Relaxed structures: Pb3Zr2TiO9

Hydrostatic pressure was applied to Pb3Zr2TiO9. The atoms and the lattice relaxed at each pressure.

Pb3Zr2TiO9 (Amm2), unstable to distortion according to a learned potential, relaxed in PBE:
{"group": "Amm2", "cell": {"a": 4.087, "b": 17.539, "c": 5.988}, "sites": [["O", "2a", 0, 0, 0.5425], ["O", "4d", 0, 0.1565, 0.0622], ["O", "4e", 0.5, 0.0784, 0.7825], ["O", "4e", 0.5, 0.0818, 0.3104], ["O", "4e", 0.5, 0.2446, 0.2907], ["Pb", "2a", 0, 0, 0.9469], ["Pb", "4d", 0, 0.1528, 0.4633], ["Ti", "2b", 0.5, 0, 0.5071], ["Zr", "4e", 0.5, 0.1682, 0.0031]]}

Pb3Zr2TiO9 (Amm2), at 2 GPa, relaxed in PBE:
{"group": "Amm2", "cell": {"a": 4.073, "b": 17.451, "c": 5.932}, "sites": [["O", "2a", 0, 0, 0.5405], ["O", "4d", 0, 0.1561, 0.0614], ["O", "4e", 0.5, 0.0782, 0.7799], ["O", "4e", 0.5, 0.082, 0.3072], ["O", "4e", 0.5, 0.2443, 0.291], ["Pb", "2a", 0, 0, 0.951], ["Pb", "4d", 0, 0.1531, 0.4672], ["Ti", "2b", 0.5, 0, 0.5069], ["Zr", "4e", 0.5, 0.1678, 0.0045]]}

Pb3Zr2TiO9 (Amm2), at 4 GPa, relaxed in PBE:
{"group": "Amm2", "cell": {"a": 4.058, "b": 17.377, "c": 5.887}, "sites": [["O", "2a", 0, 0, 0.539], ["O", "4d", 0, 0.1558, 0.0608], ["O", "4e", 0.5, 0.0781, 0.7778], ["O", "4e", 0.5, 0.0821, 0.3047], ["O", "4e", 0.5, 0.244, 0.2913], ["Pb", "2a", 0, 0, 0.9547], ["Pb", "4d", 0, 0.1534, 0.4704], ["Ti", "2b", 0.5, 0, 0.5067], ["Zr", "4e", 0.5, 0.1675, 0.0052]]}

Pb3Zr2TiO9 (Amm2), at 6 GPa, relaxed in PBE:
{"group": "Amm2", "cell": {"a": 4.043, "b": 17.312, "c": 5.847}, "sites": [["O", "2a", 0, 0, 0.5378], ["O", "4d", 0, 0.1556, 0.0603], ["O", "4e", 0.5, 0.078, 0.7761], ["O", "4e", 0.5, 0.0821, 0.3024], ["O", "4e", 0.5, 0.2436, 0.2918], ["Pb", "2a", 0, 0, 0.9582], ["Pb", "4d", 0, 0.1537, 0.4731], ["Ti", "2b", 0.5, 0, 0.5064], ["Zr", "4e", 0.5, 0.1673, 0.0056]]}

Pb3Zr2TiO9 (Amm2), at 6 GPa, relaxed in r2SCAN:
{"group": "Amm2", "cell": {"a": 4.014, "b": 17.228, "c": 5.806}, "sites": [["O", "2a", 0, 0, 0.5382], ["O", "4d", 0, 0.155, 0.0623], ["O", "4e", 0.5, 0.0774, 0.7763], ["O", "4e", 0.5, 0.0824, 0.3032], ["O", "4e", 0.5, 0.243, 0.2919], ["Pb", "2a", 0, 0, 0.958], ["Pb", "4d", 0, 0.1532, 0.4707], ["Ti", "2b", 0.5, 0, 0.5072], ["Zr", "4e", 0.5, 0.1674, 0.0044]]}
